Relaxed structures from a DFT study of Ru on Hf's site in HfO2 (Pca21)

They can include metastable forms and reference structures, such as a clean host or a free molecule. Learned potentials proposed many of the starting structures, and made any amorphous part.

A periodic cell (Hf31O64Ru, charge -2), relaxed in r2SCAN:
96
Lattice="10.4923 0 0 5.2462 -10.0601 0 5.2462 0 -10.1175" pbc="T T T"
Hf 18.599 -6.256 -10.109
Hf 15.922 -3.874 -10.114
Hf 13.303 -1.158 -10.115
Ru 10.993 -8.807 -9.842
O 14.52 -9.877 -8.897
O 19.8 -9.872 -8.885
O 17.155 -5.237 -8.857
O 11.906 -0.186 -8.873
O 11.893 -5.233 -8.838
O 9.277 -4.814 -8.847
O 14.526 -4.834 -8.844
O 6.677 -0.299 -8.784
O 16.438 -7.9 -8.298
O 8.553 -7.164 -8.261
O 13.808 -7.198 -8.314
O 5.937 -2.884 -8.295
O 11.206 -2.857 -8.315
O 8.576 -2.18 -8.316
O 13.82 -2.175 -8.28
O 11.125 -7.905 -7.955
Hf 12.897 -8.877 -7.598
Hf 18.227 -8.899 -7.628
Hf 15.57 -6.205 -7.594
Hf 7.683 -3.853 -7.596
Hf 12.941 -3.86 -7.576
Hf 5.068 -1.152 -7.615
Hf 10.307 -1.169 -7.619
Hf 10.292 -6.159 -7.54
O 14.332 -9.877 -6.371
O 11.716 -0.2 -6.361
O 9.086 -9.866 -6.339
O 6.439 -5.223 -6.319
O 11.696 -5.203 -6.3
O 9.056 -4.831 -6.306
O 14.318 -4.843 -6.315
O 6.456 -0.201 -6.301
O 7.184 -7.9 -5.796
O 15.04 -7.203 -5.792
O 7.16 -2.859 -5.781
O 12.41 -2.858 -5.77
O 4.538 -2.175 -5.768
O 9.794 -2.17 -5.809
O 12.457 -7.914 -5.683
O 9.791 -7.158 -5.693
Hf 10.673 -8.871 -5.067
Hf 15.918 -8.9 -5.102
Hf 8.046 -1.167 -5.074
Hf 13.294 -1.169 -5.068
Hf 8.027 -6.214 -5.034
Hf 13.308 -6.206 -5.023
Hf 5.417 -3.858 -5.04
Hf 10.658 -3.833 -5.025
O 14.535 -9.862 -3.851
O 9.279 -9.872 -3.82
O 6.685 -5.194 -3.787
O 11.919 -5.213 -3.789
O 9.298 -4.85 -3.786
O 14.549 -4.858 -3.776
O 6.659 -0.201 -3.792
O 11.891 -0.194 -3.835
O 5.952 -7.875 -3.319
O 3.315 -2.173 -3.255
O 8.588 -2.205 -3.316
O 11.173 -7.898 -3.233
O 8.563 -7.197 -3.227
O 13.818 -7.198 -3.213
O 11.193 -2.858 -3.234
O 5.945 -2.848 -3.245
Hf 7.651 -8.894 -2.533
Hf 12.938 -8.905 -2.529
Hf 10.321 -6.209 -2.524
Hf 12.944 -3.859 -2.511
Hf 7.704 -3.84 -2.528
Hf 5.061 -1.159 -2.537
Hf 10.307 -1.133 -2.494
Hf 5.087 -6.267 -2.45
O 8.898 -0.008 -1.417
O 9.057 -9.859 -1.294
O 6.457 -5.178 -1.26
O 11.706 -5.222 -1.274
O 3.831 -4.842 -1.255
O 9.074 -4.839 -1.267
O 1.223 -0.21 -1.306
O 6.37 -0.167 -1.267
O 7.253 -7.824 -0.807
O 12.428 -7.91 -0.705
O 4.597 -7.181 -0.678
O 9.825 -7.167 -0.698
O 1.921 -2.869 -0.71
O 7.153 -2.835 -0.731
O 4.519 -2.173 -0.732
O 9.79 -2.213 -0.715
Hf 10.648 -8.875 -0.008
Hf 8.029 -6.191 -0.003
Hf 5.406 -3.842 -0.002
Hf 2.758 -1.135 -0.031

A periodic cell (Hf31O64Ru, atomic moments summing to 1.9 μB), relaxed in r2SCAN:
96
Lattice="10.4923 0 0 5.2462 -10.0601 0 5.2462 0 -10.1175" pbc="T T T"
Hf 15.898 -8.883 -10.111
Hf 13.303 -6.169 -10.092
Hf 18.531 -6.24 -10.074
Hf 10.669 -3.866 -10.114
Hf 15.916 -3.858 -10.116
Ru 10.857 -8.787 -9.955
O 14.542 -9.871 -8.859
O 19.819 -9.833 -8.936
O 11.925 -0.17 -8.855
O 6.678 -0.114 -8.867
O 11.916 -5.205 -8.832
O 17.167 -5.211 -8.845
O 9.29 -4.82 -8.837
O 14.54 -4.83 -8.841
O 16.455 -7.871 -8.31
O 8.575 -7.17 -8.265
O 13.834 -7.187 -8.289
O 5.969 -2.824 -8.325
O 11.211 -2.842 -8.329
O 8.568 -2.147 -8.307
O 13.826 -2.143 -8.288
O 11.199 -7.863 -8.199
Hf 18.207 -8.875 -7.599
Hf 15.58 -6.196 -7.568
Hf 7.698 -3.84 -7.577
Hf 12.949 -3.834 -7.563
Hf 10.337 -1.167 -7.592
Hf 5.07 -1.141 -7.618
Hf 12.987 -8.864 -7.548
Hf 10.307 -6.154 -7.543
O 9.091 -9.863 -6.354
O 14.346 -9.868 -6.335
O 6.449 -5.206 -6.315
O 11.698 -5.197 -6.301
O 9.065 -4.837 -6.308
O 14.319 -4.838 -6.31
O 6.472 -0.186 -6.342
O 11.716 -0.188 -6.328
O 7.173 -7.889 -5.782
O 12.424 -7.887 -5.753
O 15.038 -7.204 -5.771
O 7.158 -2.857 -5.777
O 12.405 -2.847 -5.773
O 4.543 -2.162 -5.792
O 9.791 -2.176 -5.806
O 9.791 -7.19 -5.746
Hf 10.665 -8.889 -5.06
Hf 15.922 -8.895 -5.059
Hf 8.05 -1.177 -5.064
Hf 13.293 -1.167 -5.064
Hf 8.038 -6.213 -5.035
Hf 13.297 -6.197 -5.03
Hf 5.412 -3.842 -5.048
Hf 10.659 -3.836 -5.02
O 9.276 -9.874 -3.807
O 14.533 -9.876 -3.833
O 6.657 -5.224 -3.781
O 11.918 -5.219 -3.78
O 9.29 -4.866 -3.786
O 14.545 -4.855 -3.778
O 6.654 -0.205 -3.803
O 11.906 -0.203 -3.788
O 5.958 -7.89 -3.258
O 11.18 -7.894 -3.255
O 3.326 -2.192 -3.268
O 8.589 -2.22 -3.308
O 8.555 -7.209 -3.218
O 13.831 -7.212 -3.223
O 5.95 -2.864 -3.244
O 11.198 -2.868 -3.225
Hf 7.67 -8.904 -2.521
Hf 12.931 -8.909 -2.53
Hf 5.092 -6.225 -2.525
Hf 10.318 -6.215 -2.519
Hf 7.702 -3.859 -2.529
Hf 12.946 -3.87 -2.511
Hf 5.06 -1.18 -2.533
Hf 10.285 -1.155 -2.494
O 14.144 -10.057 -1.4
O 9.033 -9.899 -1.272
O 11.695 -5.226 -1.256
O 9.076 -4.841 -1.258
O 6.362 -0.177 -1.258
O 1.152 -0.148 -1.251
O 6.456 -5.256 -1.243
O 3.835 -4.937 -1.245
O 7.21 -7.905 -0.655
O 12.414 -7.894 -0.716
O 9.778 -7.203 -0.714
O 1.921 -2.86 -0.727
O 7.151 -2.866 -0.74
O 4.513 -2.209 -0.736
O 9.78 -2.208 -0.715
O 4.591 -7.34 -0.649
Hf 2.789 -1.181 -0.004
Hf 8.028 -1.173 -0.013

A periodic cell (Hf31O64Ru, charge +2, atomic moments summing to 1.9 μB), relaxed in r2SCAN:
96
Lattice="10.4923 0 0 5.2462 -10.0601 0 5.2462 0 -10.1175" pbc="T T T"
Ru 10.715 -8.899 -10.087
Hf 15.921 -8.889 -10.104
Hf 13.295 -6.186 -10.092
Hf 18.471 -6.202 -10.053
Hf 10.678 -3.876 -10.103
Hf 15.897 -3.848 -10.115
Hf 8.093 -1.216 -10.088
Hf 13.287 -1.181 -10.115
O 19.851 -9.827 -8.919
O 14.519 -4.843 -8.851
O 6.65 -0.152 -8.896
O 14.563 -9.885 -8.843
O 11.898 -5.23 -8.831
O 17.142 -5.199 -8.844
O 9.277 -4.834 -8.846
O 11.952 -0.159 -8.832
O 11.166 -7.926 -8.461
O 16.439 -7.858 -8.324
O 8.568 -7.178 -8.271
O 13.8 -7.21 -8.309
O 11.2 -2.852 -8.315
O 5.961 -2.84 -8.319
O 8.574 -2.153 -8.29
O 13.826 -2.133 -8.31
Hf 12.995 -8.907 -7.575
Hf 10.3 -6.164 -7.567
Hf 15.554 -6.195 -7.562
Hf 7.691 -3.845 -7.565
Hf 12.939 -3.837 -7.573
Hf 5.079 -1.179 -7.578
Hf 10.353 -1.176 -7.552
Hf 18.17 -8.843 -7.545
O 9.073 -9.874 -6.359
O 6.465 -0.18 -6.353
O 14.322 -9.87 -6.313
O 6.446 -5.208 -6.32
O 11.692 -5.199 -6.316
O 9.083 -4.846 -6.328
O 14.308 -4.843 -6.316
O 11.692 -0.17 -6.282
O 12.372 -7.855 -5.86
O 7.145 -7.875 -5.763
O 9.775 -7.213 -5.801
O 15.016 -7.21 -5.773
O 7.164 -2.857 -5.771
O 12.403 -2.837 -5.788
O 4.539 -2.165 -5.786
O 9.785 -2.171 -5.767
Hf 10.663 -8.889 -5.063
Hf 8.042 -6.196 -5.053
Hf 13.274 -6.201 -5.055
Hf 5.413 -3.841 -5.052
Hf 15.901 -8.875 -5.02
Hf 10.67 -3.848 -5.039
Hf 8.039 -1.176 -5.05
Hf 13.289 -1.171 -5.047
O 9.285 -9.868 -3.803
O 14.523 -9.883 -3.779
O 6.653 -5.225 -3.787
O 11.919 -5.217 -3.783
O 9.283 -4.844 -3.792
O 14.537 -4.842 -3.792
O 6.656 -0.182 -3.808
O 11.918 -0.207 -3.722
O 11.22 -7.87 -3.276
O 3.346 -2.193 -3.263
O 5.971 -7.885 -3.237
O 8.58 -7.202 -3.25
O 13.856 -7.215 -3.24
O 5.966 -2.861 -3.244
O 11.213 -2.866 -3.239
O 8.579 -2.171 -3.231
Hf 5.108 -6.181 -2.581
Hf 7.722 -8.87 -2.534
Hf 12.934 -8.872 -2.535
Hf 10.325 -6.198 -2.522
Hf 7.701 -3.859 -2.518
Hf 12.954 -3.87 -2.515
Hf 5.075 -1.183 -2.534
Hf 10.304 -1.196 -2.531
O 9.056 -9.912 -1.265
O 9.077 -4.848 -1.257
O 6.477 -0.194 -1.264
O 14.379 -9.83 -1.242
O 6.453 -5.269 -1.248
O 11.685 -5.21 -1.247
O 3.835 -4.978 -1.249
O 1.135 -0.111 -1.193
O 7.12 -7.942 -0.677
O 12.416 -7.872 -0.732
O 9.74 -7.241 -0.738
O 7.171 -2.879 -0.706
O 1.911 -2.834 -0.739
O 4.54 -2.22 -0.737
O 9.778 -2.163 -0.727
O 4.589 -7.388 -0.605

A periodic cell (Hf31O64Ru, charge +4), relaxed in r2SCAN:
96
Lattice="10.4923 0 0 5.2462 -10.0601 0 5.2462 0 -10.1175" pbc="T T T"
Ru 10.763 -8.896 -10.071
Hf 15.932 -8.886 -10.085
Hf 13.333 -6.167 -10.083
Hf 10.683 -3.91 -10.11
Hf 18.435 -6.164 -10.038
Hf 8.147 -1.262 -10.049
O 19.989 -9.855 -8.99
O 14.521 -4.839 -8.851
O 6.736 -0.134 -8.896
O 14.638 -9.912 -8.827
O 11.898 -5.25 -8.824
O 17.138 -5.189 -8.828
O 9.273 -4.833 -8.846
O 12.03 -0.123 -8.811
O 11.189 -7.944 -8.478
O 11.233 -2.84 -8.358
O 16.459 -7.823 -8.329
O 8.606 -7.204 -8.3
O 13.82 -7.226 -8.328
O 5.99 -2.827 -8.331
O 8.618 -2.162 -8.265
O 13.852 -2.126 -8.314
Hf 13.049 -8.92 -7.553
Hf 7.702 -3.836 -7.553
Hf 12.95 -3.828 -7.572
Hf 5.111 -1.196 -7.562
Hf 18.154 -8.804 -7.492
Hf 15.556 -6.179 -7.541
Hf 10.305 -6.135 -7.544
Hf 10.398 -1.188 -7.521
O 9.09 -9.863 -6.391
O 6.489 -0.178 -6.354
O 14.346 -9.87 -6.303
O 6.458 -5.199 -6.317
O 11.701 -5.183 -6.307
O 9.098 -4.842 -6.331
O 14.312 -4.834 -6.317
O 11.699 -0.149 -6.245
O 12.369 -7.842 -5.882
O 9.763 -7.215 -5.816
O 15.014 -7.204 -5.767
O 7.159 -2.849 -5.779
O 12.393 -2.807 -5.815
O 9.788 -2.171 -5.757
O 4.539 -2.148 -5.787
O 7.131 -7.855 -5.738
Hf 10.671 -8.886 -5.076
Hf 8.052 -6.182 -5.051
Hf 13.267 -6.193 -5.057
Hf 5.411 -3.826 -5.059
Hf 8.037 -1.171 -5.059
Hf 15.889 -8.865 -4.987
Hf 10.68 -3.837 -5.024
Hf 13.287 -1.158 -5.045
O 9.278 -9.852 -3.812
O 14.511 -9.885 -3.788
O 6.643 -5.221 -3.797
O 11.923 -5.213 -3.773
O 9.282 -4.847 -3.795
O 14.526 -4.819 -3.807
O 6.645 -0.192 -3.808
O 11.913 -0.204 -3.681
O 11.219 -7.861 -3.3
O 13.874 -7.224 -3.252
O 3.345 -2.194 -3.284
O 5.98 -7.88 -3.188
O 8.58 -7.196 -3.248
O 5.968 -2.868 -3.241
O 11.215 -2.866 -3.232
O 8.576 -2.19 -3.248
Hf 12.926 -8.882 -2.552
Hf 5.105 -6.143 -2.641
Hf 7.755 -8.871 -2.546
Hf 10.34 -6.193 -2.528
Hf 7.709 -3.872 -2.532
Hf 12.955 -3.86 -2.514
Hf 5.068 -1.188 -2.541
Hf 10.261 -1.202 -2.536
O 9.011 -9.939 -1.251
O 14.259 -9.916 -1.286
O 3.849 -5.031 -1.255
O 9.092 -4.841 -1.259
O 6.46 -5.339 -1.244
O 11.689 -5.205 -1.235
O 6.421 -0.193 -1.248
O 1.038 -0.089 -1.143
O 9.747 -7.254 -0.755
O 4.546 -2.262 -0.76
O 12.448 -7.852 -0.748
O 7.177 -2.918 -0.722
O 1.916 -2.826 -0.74
O 9.778 -2.168 -0.728
O 7.138 -7.985 -0.624
O 4.579 -7.526 -0.538
Hf 10.653 -3.842 -0.001
Hf 8.01 -1.215 -0.007

A periodic cell (Hf31O64Ru, charge -4), relaxed in r2SCAN:
96
Lattice="10.4923 0 0 5.2462 -10.0601 0 5.2462 0 -10.1175" pbc="T T T"
Hf 13.279 -6.187 -10.102
Hf 18.539 -6.189 -10.093
Hf 15.918 -3.843 -10.093
Hf 8.036 -1.157 -10.093
Hf 13.289 -1.183 -10.082
O 14.531 -9.891 -8.89
O 11.839 -0.23 -8.9
O 19.666 -9.952 -8.847
O 11.88 -5.242 -8.835
O 17.127 -5.233 -8.817
O 14.52 -4.851 -8.84
O 9.255 -4.819 -8.831
O 6.722 -0.294 -8.753
O 16.428 -7.912 -8.345
O 8.546 -7.177 -8.285
O 13.8 -7.214 -8.318
O 5.931 -2.873 -8.287
O 11.195 -2.88 -8.304
O 8.593 -2.218 -8.269
O 13.824 -2.238 -8.302
O 11.175 -7.902 -7.835
Hf 18.231 -8.934 -7.7
Hf 5.088 -1.098 -7.655
Hf 12.869 -8.896 -7.6
Hf 15.556 -6.226 -7.601
Hf 12.924 -3.876 -7.568
Hf 10.301 -1.189 -7.619
Hf 10.256 -6.227 -7.503
Hf 7.677 -3.874 -7.544
O 14.331 -9.895 -6.382
O 11.735 -0.224 -6.395
O 9.099 -9.85 -6.343
O 6.384 -5.221 -6.292
O 11.672 -5.219 -6.28
O 9.004 -4.869 -6.266
O 14.298 -4.848 -6.323
O 6.453 -0.206 -6.28
O 17.692 -7.909 -5.96
O 15.006 -7.224 -5.853
O 12.414 -2.862 -5.763
O 7.161 -2.839 -5.772
O 4.538 -2.166 -5.784
O 9.8 -2.176 -5.779
O 12.49 -7.945 -5.594
O 9.755 -7.158 -5.63
Hf 15.958 -8.889 -5.168
Hf 10.679 -8.863 -5.065
Hf 13.316 -1.158 -5.074
Hf 8.045 -1.148 -5.069
Hf 13.311 -6.197 -5.027
Hf 5.411 -3.84 -5.016
Hf 10.649 -3.845 -5.003
Hf 7.926 -6.317 -4.934
O 14.536 -9.812 -3.877
O 11.881 -0.134 -3.878
O 9.309 -9.897 -3.843
O 11.928 -5.211 -3.768
O 6.741 -5.053 -3.795
O 14.554 -4.852 -3.79
O 9.32 -4.841 -3.75
O 6.681 -0.182 -3.785
O 6.193 -7.57 -3.725
O 3.324 -2.169 -3.256
O 8.597 -2.158 -3.29
O 11.189 -7.895 -3.2
O 8.598 -7.197 -3.159
O 13.836 -7.168 -3.232
O 5.951 -2.795 -3.228
O 11.218 -2.836 -3.232
Hf 7.542 -8.862 -2.464
Hf 12.972 -8.872 -2.543
Hf 10.323 -6.205 -2.508
Hf 7.727 -3.807 -2.513
Hf 12.956 -3.844 -2.507
Hf 5.063 -1.122 -2.53
Hf 10.33 -1.063 -2.502
Hf 5.102 -6.38 -2.417
O 14.165 -10 -1.343
O 9.095 -9.815 -1.285
O 6.464 -5.209 -1.267
O 3.843 -4.803 -1.256
O 1.412 -0.459 -1.319
O 6.42 -0.18 -1.28
O 11.703 -5.222 -1.249
O 9.082 -4.821 -1.248
Ru 5.408 -8.843 -0.985
O 12.423 -7.893 -0.712
O 7.195 -7.822 -0.706
O 9.809 -7.158 -0.677
O 7.148 -2.871 -0.699
O 4.544 -2.162 -0.711
O 9.791 -2.19 -0.72
O 4.486 -7.075 -0.634
O 1.958 -2.935 -0.642
Hf 10.643 -8.892 -0.038
Hf 5.394 -3.878 -0.007

A periodic cell (Hf31O64Ru, charge -3, atomic moments summing to 1 μB), relaxed in r2SCAN:
96
Lattice="10.4923 0 0 5.2462 -10.0601 0 5.2462 0 -10.1175" pbc="T T T"
Hf 13.19 -6.279 -10.078
Hf 15.901 -3.879 -10.111
Ru 10.972 -8.487 -9.721
O 14.513 -9.871 -8.913
O 19.725 -9.825 -8.882
O 17.137 -5.227 -8.85
O 9.263 -4.814 -8.868
O 6.654 -0.19 -8.853
O 11.875 -0.195 -8.903
O 11.882 -5.208 -8.81
O 14.516 -4.841 -8.839
O 16.416 -7.904 -8.301
O 5.944 -2.852 -8.304
O 11.203 -2.854 -8.312
O 8.564 -2.166 -8.312
O 13.827 -2.164 -8.305
O 13.763 -7.177 -8.232
O 8.532 -7.146 -8.238
Hf 18.211 -8.908 -7.651
Hf 5.077 -1.1 -7.663
Hf 12.902 -8.901 -7.568
Hf 15.565 -6.198 -7.59
Hf 7.694 -3.854 -7.604
Hf 12.955 -3.855 -7.585
Hf 10.304 -1.167 -7.639
O 11.023 -8.12 -7.465
Hf 10.313 -6.245 -7.546
O 9.095 -9.871 -6.358
O 14.363 -9.889 -6.383
O 11.731 -0.206 -6.403
O 11.725 -5.251 -6.297
O 6.447 -5.224 -6.321
O 9.085 -4.846 -6.34
O 14.333 -4.832 -6.316
O 6.515 -0.297 -6.314
O 7.196 -7.907 -5.799
O 15.065 -7.183 -5.781
O 7.191 -2.904 -5.76
O 12.415 -2.874 -5.778
O 4.552 -2.176 -5.798
O 9.806 -2.184 -5.811
O 9.795 -7.093 -5.585
O 12.565 -7.988 -5.532
Hf 10.706 -8.848 -5.156
Hf 15.924 -8.906 -5.126
Hf 8.057 -1.187 -5.076
Hf 13.312 -1.174 -5.099
Hf 8.025 -6.21 -5.032
Hf 13.321 -6.2 -5.01
Hf 10.666 -3.867 -5.043
Hf 5.422 -3.847 -5.048
O 9.29 -9.872 -3.862
O 14.534 -9.865 -3.869
O 11.885 -0.189 -3.908
O 6.68 -5.199 -3.769
O 11.918 -5.214 -3.783
O 14.556 -4.86 -3.786
O 9.288 -4.837 -3.785
O 6.653 -0.204 -3.814
O 5.936 -7.892 -3.34
O 5.943 -2.845 -3.25
O 3.324 -2.174 -3.281
O 8.582 -2.203 -3.298
O 11.157 -7.908 -3.209
O 8.543 -7.194 -3.22
O 13.822 -7.174 -3.173
O 11.188 -2.86 -3.246
Hf 7.653 -8.935 -2.581
Hf 12.938 -8.901 -2.561
Hf 5.074 -1.14 -2.567
Hf 5.1 -6.258 -2.466
Hf 10.279 -6.228 -2.513
Hf 7.705 -3.843 -2.506
Hf 12.93 -3.845 -2.512
Hf 10.323 -1.128 -2.503
O 14.19 -10.029 -1.425
O 1.389 -0.385 -1.429
O 9.108 -9.828 -1.313
O 11.681 -5.235 -1.27
O 9.041 -4.857 -1.253
O 3.815 -4.815 -1.277
O 6.41 -0.175 -1.293
O 6.432 -5.168 -1.24
O 7.184 -7.829 -0.928
O 12.425 -7.905 -0.702
O 9.778 -7.179 -0.661
O 4.568 -7.098 -0.673
O 1.933 -2.916 -0.677
O 7.153 -2.824 -0.721
O 4.519 -2.156 -0.746
O 9.797 -2.202 -0.722
Hf 2.756 -1.126 -0.06
Hf 10.653 -8.887 -0.035
Hf 13.325 -6.216 -0.004
Hf 5.391 -3.834 0
Hf 8.066 -1.129 -0.024

A periodic cell (Hf31O64Ru, charge -1, atomic moments summing to 1 μB), relaxed in r2SCAN:
96
Lattice="10.4923 0 0 5.2462 -10.0601 0 5.2462 0 -10.1175" pbc="T T T"
Hf 15.894 -8.88 -10.114
Hf 18.57 -6.25 -10.097
Hf 13.286 -6.185 -10.111
Hf 15.92 -3.867 -10.112
Hf 10.661 -3.849 -10.114
Ru 10.844 -8.826 -9.939
O 14.522 -9.87 -8.864
O 19.787 -9.86 -8.89
O 11.905 -0.186 -8.856
O 11.912 -5.213 -8.841
O 17.163 -5.224 -8.848
O 9.29 -4.824 -8.838
O 14.537 -4.835 -8.84
O 6.658 -0.198 -8.816
O 16.451 -7.887 -8.305
O 8.575 -7.179 -8.271
O 13.83 -7.204 -8.312
O 5.955 -2.856 -8.308
O 11.207 -2.85 -8.314
O 8.569 -2.164 -8.309
O 13.824 -2.164 -8.285
O 11.208 -7.868 -8.188
Hf 12.958 -8.879 -7.565
Hf 18.213 -8.892 -7.609
Hf 10.31 -6.168 -7.556
Hf 15.578 -6.203 -7.583
Hf 7.691 -3.852 -7.582
Hf 12.948 -3.848 -7.569
Hf 5.072 -1.15 -7.61
Hf 10.321 -1.171 -7.598
O 9.085 -9.87 -6.336
O 14.336 -9.877 -6.339
O 6.445 -5.216 -6.316
O 11.696 -5.202 -6.307
O 9.065 -4.841 -6.31
O 14.32 -4.845 -6.311
O 6.461 -0.19 -6.314
O 11.712 -0.194 -6.334
O 7.177 -7.893 -5.789
O 15.036 -7.211 -5.789
O 7.162 -2.86 -5.776
O 12.41 -2.853 -5.769
O 4.541 -2.173 -5.774
O 9.792 -2.175 -5.803
O 12.43 -7.892 -5.749
O 9.796 -7.19 -5.749
Hf 10.668 -8.886 -5.053
Hf 15.922 -8.896 -5.069
Hf 8.048 -1.178 -5.057
Hf 13.295 -1.171 -5.054
Hf 8.037 -6.213 -5.038
Hf 13.303 -6.205 -5.03
Hf 5.418 -3.854 -5.039
Hf 10.661 -3.837 -5.026
O 9.286 -9.879 -3.804
O 14.542 -9.873 -3.831
O 6.68 -5.209 -3.785
O 11.92 -5.216 -3.789
O 9.3 -4.859 -3.788
O 14.547 -4.859 -3.774
O 6.665 -0.196 -3.791
O 11.906 -0.194 -3.795
O 5.957 -7.877 -3.291
O 11.186 -7.89 -3.25
O 3.326 -2.185 -3.254
O 8.592 -2.206 -3.298
O 8.568 -7.208 -3.234
O 13.822 -7.211 -3.235
O 5.951 -2.852 -3.245
O 11.198 -2.861 -3.231
Hf 7.658 -8.886 -2.506
Hf 12.942 -8.904 -2.519
Hf 5.085 -6.25 -2.473
Hf 10.324 -6.21 -2.521
Hf 12.945 -3.866 -2.512
Hf 7.703 -3.849 -2.526
Hf 5.064 -1.17 -2.525
Hf 10.302 -1.147 -2.489
O 14.17 -10.039 -1.384
O 9.046 -9.878 -1.271
O 6.454 -5.196 -1.257
O 11.7 -5.223 -1.265
O 9.075 -4.843 -1.262
O 1.197 -0.177 -1.26
O 6.375 -0.171 -1.258
O 3.829 -4.869 -1.246
O 12.409 -7.9 -0.711
O 7.193 -7.837 -0.745
O 4.561 -7.231 -0.695
O 9.793 -7.193 -0.716
O 1.921 -2.86 -0.718
O 7.152 -2.844 -0.731
O 4.518 -2.183 -0.724
O 9.787 -2.208 -0.709
Hf 2.77 -1.16 -0.006
Hf 8.044 -1.164 0

A periodic cell (Hf31O64Ru, charge +1, atomic moments summing to 2.9 μB), relaxed in r2SCAN:
96
Lattice="10.4923 0 0 5.2462 -10.0601 0 5.2462 0 -10.1175" pbc="T T T"
Hf 15.906 -8.878 -10.104
Hf 13.318 -6.153 -10.085
Hf 18.51 -6.235 -10.065
Hf 10.674 -3.874 -10.115
Hf 8.06 -1.204 -10.098
Ru 10.88 -8.799 -9.934
O 19.902 -9.819 -8.978
O 6.711 -0.114 -8.858
O 14.575 -9.88 -8.847
O 11.91 -5.211 -8.823
O 17.165 -5.213 -8.842
O 9.285 -4.814 -8.836
O 14.536 -4.828 -8.842
O 11.96 -0.155 -8.844
O 11.188 -7.861 -8.29
O 16.455 -7.858 -8.315
O 8.587 -7.173 -8.272
O 13.82 -7.193 -8.298
O 5.975 -2.825 -8.331
O 11.216 -2.839 -8.339
O 8.58 -2.152 -8.301
O 13.833 -2.131 -8.293
Hf 18.197 -8.851 -7.579
Hf 15.572 -6.193 -7.559
Hf 7.692 -3.838 -7.573
Hf 12.947 -3.824 -7.561
Hf 5.083 -1.158 -7.607
Hf 10.356 -1.173 -7.578
Hf 13.022 -8.878 -7.534
Hf 10.297 -6.124 -7.536
O 9.089 -9.862 -6.371
O 14.347 -9.873 -6.326
O 6.446 -5.206 -6.311
O 11.694 -5.187 -6.295
O 9.066 -4.835 -6.309
O 14.314 -4.837 -6.307
O 6.473 -0.178 -6.344
O 11.711 -0.178 -6.31
O 7.166 -7.883 -5.781
O 12.411 -7.874 -5.787
O 9.787 -7.198 -5.771
O 15.029 -7.212 -5.778
O 7.154 -2.853 -5.782
O 12.402 -2.835 -5.783
O 4.545 -2.159 -5.798
O 9.791 -2.178 -5.802
Hf 10.667 -8.887 -5.062
Hf 8.048 -1.181 -5.06
Hf 13.294 -1.164 -5.064
Hf 15.918 -8.887 -5.042
Hf 8.039 -6.212 -5.037
Hf 13.291 -6.199 -5.032
Hf 5.409 -3.838 -5.047
Hf 10.664 -3.829 -5.01
O 9.27 -9.865 -3.808
O 14.528 -9.878 -3.829
O 6.649 -5.23 -3.782
O 11.921 -5.219 -3.775
O 9.287 -4.868 -3.787
O 14.541 -4.851 -3.777
O 6.648 -0.208 -3.804
O 11.908 -0.208 -3.764
O 11.177 -7.887 -3.27
O 3.326 -2.195 -3.277
O 8.585 -2.222 -3.307
O 5.962 -7.89 -3.249
O 8.551 -7.211 -3.224
O 13.837 -7.219 -3.231
O 5.949 -2.866 -3.244
O 11.199 -2.868 -3.222
Hf 7.679 -8.902 -2.525
Hf 12.923 -8.907 -2.536
Hf 5.09 -6.219 -2.543
Hf 10.32 -6.215 -2.52
Hf 7.699 -3.863 -2.534
Hf 12.945 -3.866 -2.51
Hf 5.052 -1.184 -2.536
Hf 10.268 -1.162 -2.501
O 14.125 -10.058 -1.398
O 9.008 -9.912 -1.264
O 9.079 -4.837 -1.259
O 6.351 -0.181 -1.252
O 6.458 -5.275 -1.24
O 11.693 -5.225 -1.248
O 3.836 -4.966 -1.24
O 1.079 -0.086 -1.221
O 12.419 -7.887 -0.726
O 9.76 -7.215 -0.724
O 7.152 -2.876 -0.743
O 1.917 -2.846 -0.735
O 4.515 -2.225 -0.742
O 9.775 -2.206 -0.721
O 7.188 -7.918 -0.623
O 4.617 -7.402 -0.638
Hf 10.669 -3.852 -0.005
Hf 8.019 -1.19 -0.017
